SrCu4Sn (F-43m)

This crystal was modelled from CaAu4Sn (F-43m) by replacing Ca by Sr, then replacing Au by Cu.

PBEsol: plane-wave DFT (VASP), gave the structure
HSE06: hybrid DFT (VASP), at the PBEsol geometry
PET-OMAD-S: machine-learned potential, relaxed for itself
r2SCAN: meta-GGA DFT (VASP), relaxed for itself

Computing times, on virtual CPUs of a shared AMD EPYC server
Method | k-points | One run
PBEsol (VASP) | 9×9×9 | 79 s on 1 CPU
r2SCAN (VASP) | 9×9×9 | 4.3 min on 2 CPUs
HSE06 (VASP) | 8×8×8 | 36 min on 16 CPUs
PET-OMAD-S | n/a | under 1 s on 1 CPU
One run is the wall time to compute the 6-atom cell from scratch, at fixed geometry with those k-points, plus any analysis of its bands, orbitals and charges, which differs between methods. HSE06 (VASP) takes its exact exchange from every second k-point along each axis.

Band gap (eV): PBEsol gives 0.05, HSE06 gives 0.41, r2SCAN gives 0.19
Formation energy (eV/atom): PBEsol gives −0.123, PET-OMAD-S gives −0.125, r2SCAN gives −0.097
Volume per atom (Å³): PBEsol gives 16.21, PET-OMAD-S gives 16.15, r2SCAN gives 16.62
Bulk modulus (GPa): PBEsol gives 92, PET-OMAD-S gives 87, r2SCAN gives 87
Shear modulus (GPa): PBEsol gives 39, PET-OMAD-S gives 39, r2SCAN gives 34
Debye temperature from elasticity (K): PBEsol gives 292, PET-OMAD-S gives 291, r2SCAN gives 274
Highest TO phonon at Γ (cm⁻¹): PBEsol gives 225, PET-OMAD-S gives 217, r2SCAN gives 209

At 0 K, PBEsol finds no imaginary vibration at the zone centre.

The crystal is cubic (F-43m). Its primitive cell in extended XYZ format, in Å:
6
Lattice="0 3.6499 3.6499 3.6499 0 3.6499 3.6499 3.6499 0" pbc="T T T"
Sr 0 0 0
Sn 5.475 5.475 5.475
Cu 4.558 2.742 4.558
Cu 4.558 4.558 2.742
Cu 2.742 2.742 2.742
Cu 2.742 4.558 4.558